Relaxed structures: Ba2CuTeO6

In Ba2CuTeO6, every Cu atom was replaced by Cr, Mn or Ni. Each began in the structure of Ba2CuTeO6, and the atoms and the lattice relaxed within its symmetry.

Ba2CuTeO6 (I4/mmm), spin-polarized, relaxed in HSEsol:
{"group": "I4/mmm", "cell": {"a": 5.531, "c": 8.587}, "sites": [["Ba", "4d", 0, 0.5, 0.25], ["Cu", "2a", 0, 0, 0], ["O", "4e", 0, 0, 0.2802], ["O", "8h", 0.2466, 0.2466, 0.5], ["Te", "2b", 0, 0, 0.5]]}

Ba2CrTeO6 (Fm-3m), spin-polarized, unstable to distortion according to a learned potential, relaxed in PBEsol (doubtful):
{"group": "Fm-3m", "cell": {"a": 8.146}, "sites": [["Ba", "8c", 0.25, 0.25, 0.25], ["Cr", "4a", 0, 0, 0], ["O", "24e", 0, 0, 0.2381], ["Te", "4b", 0, 0, 0.5]]}

Ba2CrTeO6 (Fm-3m), spin-polarized, unstable to distortion according to a learned potential, relaxed in HSE06:
{"group": "Fm-3m", "cell": {"a": 8.137}, "sites": [["Ba", "8c", 0.25, 0.25, 0.25], ["Cr", "4a", 0, 0, 0], ["O", "24e", 0, 0, 0.2521], ["Te", "4b", 0, 0, 0.5]]}

Ba2CrTeO6 (Fm-3m), spin-polarized, unstable to distortion according to a learned potential, relaxed in HSEsol:
{"group": "Fm-3m", "cell": {"a": 8.062}, "sites": [["Ba", "8c", 0.25, 0.25, 0.25], ["Cr", "4a", 0, 0, 0], ["O", "24e", 0, 0, 0.2514], ["Te", "4b", 0, 0, 0.5]]}

Ba2MnTeO6 (Fm-3m), spin-polarized, not the ground state, relaxed in HSEsol:
{"group": "Fm-3m", "cell": {"a": 8.139}, "sites": [["Ba", "8c", 0.25, 0.25, 0.25], ["Mn", "4a", 0, 0, 0], ["O", "24e", 0, 0, 0.2644], ["Te", "4b", 0, 0, 0.5]]}

Ba2NiTeO6 (Fm-3m), spin-polarized, not the ground state, relaxed in r2SCAN (doubtful: two programs disagree under PBEsol):
{"group": "Fm-3m", "cell": {"a": 8.112}, "sites": [["Ba", "8c", 0.25, 0.25, 0.25], ["Ni", "4a", 0, 0, 0], ["O", "24e", 0, 0, 0.2609], ["Te", "4b", 0, 0, 0.5]]}

Ba2NiTeO6 (Fm-3m), spin-polarized, not the ground state, relaxed in PBEsol (doubtful: two programs disagree under PBEsol):
{"group": "Fm-3m", "cell": {"a": 8.062}, "sites": [["Ba", "8c", 0.25, 0.25, 0.25], ["Ni", "4a", 0, 0, 0], ["O", "24e", 0, 0, 0.2579], ["Te", "4b", 0, 0, 0.5]]}

Ba2NiTeO6 (Fm-3m), spin-polarized, not the ground state, relaxed in HSE06:
{"group": "Fm-3m", "cell": {"a": 8.103}, "sites": [["Ba", "8c", 0.25, 0.25, 0.25], ["Ni", "4a", 0, 0, 0], ["O", "24e", 0, 0, 0.2622], ["Te", "4b", 0, 0, 0.5]]}

Ba2NiTeO6 (Fm-3m), spin-polarized, not the ground state, relaxed in HSEsol:
{"group": "Fm-3m", "cell": {"a": 8.018}, "sites": [["Ba", "8c", 0.25, 0.25, 0.25], ["Ni", "4a", 0, 0, 0], ["O", "24e", 0, 0, 0.261], ["Te", "4b", 0, 0, 0.5]]}
